Relaxed structures: Mg2CdHgTe4

In Mg2CdHgTe4, a fraction x of the Te atoms was replaced by Se. Every composition used one cell of 8 atoms with 4 of these sites, and the atoms and the lattice relaxed.

Mg2CdHgTe4 (I-4), relaxed in r2SCAN (VASP):
{"group": "I-4", "cell": {"a": 6.503, "c": 13.061}, "sites": [["Cd", "2c", 0, 0.5, 0.25], ["Hg", "2a", 0, 0, 0], ["Mg", "2b", 0, 0, 0.5], ["Mg", "2d", 0, 0.5, 0.75], ["Te", "8g", 0.2427, 0.7509, 0.6254]]}

Mg2CdHgTe4 (I-4), relaxed in WC (SIESTA):
{"group": "I-4", "cell": {"a": 6.474, "c": 13.051}, "sites": [["Cd", "2c", 0, 0.5, 0.25], ["Hg", "2a", 0, 0, 0], ["Mg", "2b", 0, 0, 0.5], ["Mg", "2d", 0, 0.5, 0.75], ["Te", "8g", 0.2468, 0.7506, 0.6253]]}

Mg2CdHgTe3Se (P1), relaxed in PBEsol (VASP):
8
Lattice="3.1751 -3.1805 6.3794 -3.1713 3.1665 6.3705 -3.1763 -3.1677 -6.3724" pbc="T T T"
Te -1.634 -1.642 -1.601
Te -4.732 -1.592 1.617
Mg -3.089 0.117 3.097
Cd -0.093 -3.221 3.156
Te -1.595 -1.515 4.785
Hg 3.136 -3.168 6.369
Mg 0.093 -0.113 6.492
Se 1.575 -1.6 7.973

Mg2CdHgTe2Se2 (P1), relaxed in PBEsol (VASP):
8
Lattice="3.1145 -3.1148 6.2658 -3.1138 3.117 6.2666 -3.1167 -3.1192 -6.267" pbc="T T T"
Te -1.544 -1.63 -1.581
Se -4.617 -1.543 1.565
Cd 0.046 -2.985 3.136
Mg -3.077 -0.2 3.128
Se -1.527 -1.52 4.695
Hg -3.056 -3.089 6.266
Mg -0.194 0.018 6.263
Te 1.505 -1.517 7.857

Mg2CdHgTe2Se2 (P1), relaxed in WC (SIESTA):
8
Lattice="3.1289 -3.1096 6.2949 -3.1198 3.135 6.3029 -3.132 -3.138 -6.3075" pbc="T T T"
Te -1.547 -1.628 -1.586
Se -4.64 -1.546 1.567
Cd 0.042 -2.988 3.148
Mg -3.094 -0.191 3.14
Se -1.531 -1.521 4.712
Hg -3.046 -3.086 6.294
Mg -0.193 0.027 6.293
Te 1.523 -1.505 7.892

Mg2CdHgTeSe3 (P1), relaxed in PBEsol (VASP):
8
Lattice="3.0587 -3.0646 6.1523 -3.0669 3.0636 6.1559 -3.0543 -3.0593 -6.1518" pbc="T T T"
Te -1.552 -1.624 -1.552
Se -4.538 -1.508 1.552
Cd -0.04 -2.977 3.045
Mg -2.948 -0.076 2.991
Se -1.514 -1.452 4.616
Hg -3.044 -3.013 6.148
Mg -0.108 -0.086 6.272
Se 1.49 -1.507 7.708

Mg2CdHgSe4 (I-4), relaxed in r2SCAN (VASP):
{"group": "I-4", "cell": {"a": 6.038, "c": 12.133}, "sites": [["Cd", "2c", 0, 0.5, 0.25], ["Hg", "2a", 0, 0, 0], ["Mg", "2b", 0, 0, 0.5], ["Mg", "2d", 0, 0.5, 0.75], ["Se", "8g", 0.2349, 0.7521, 0.626]]}

Mg2CdHgSe4 (I-4), relaxed in PBEsol (VASP):
{"group": "I-4", "cell": {"a": 6.008, "c": 12.11}, "sites": [["Cd", "2c", 0, 0.5, 0.25], ["Hg", "2a", 0, 0, 0], ["Mg", "2b", 0, 0, 0.5], ["Mg", "2d", 0, 0.5, 0.75], ["Se", "8g", 0.2382, 0.7519, 0.6259]]}

Mg2CdHgSe4 (I-4), relaxed in WC (SIESTA):
{"group": "I-4", "cell": {"a": 6.019, "c": 12.2}, "sites": [["Cd", "2c", 0, 0.5, 0.25], ["Hg", "2a", 0, 0, 0], ["Mg", "2b", 0, 0, 0.5], ["Mg", "2d", 0, 0.5, 0.75], ["Se", "8g", 0.2392, 0.7521, 0.6259]]}
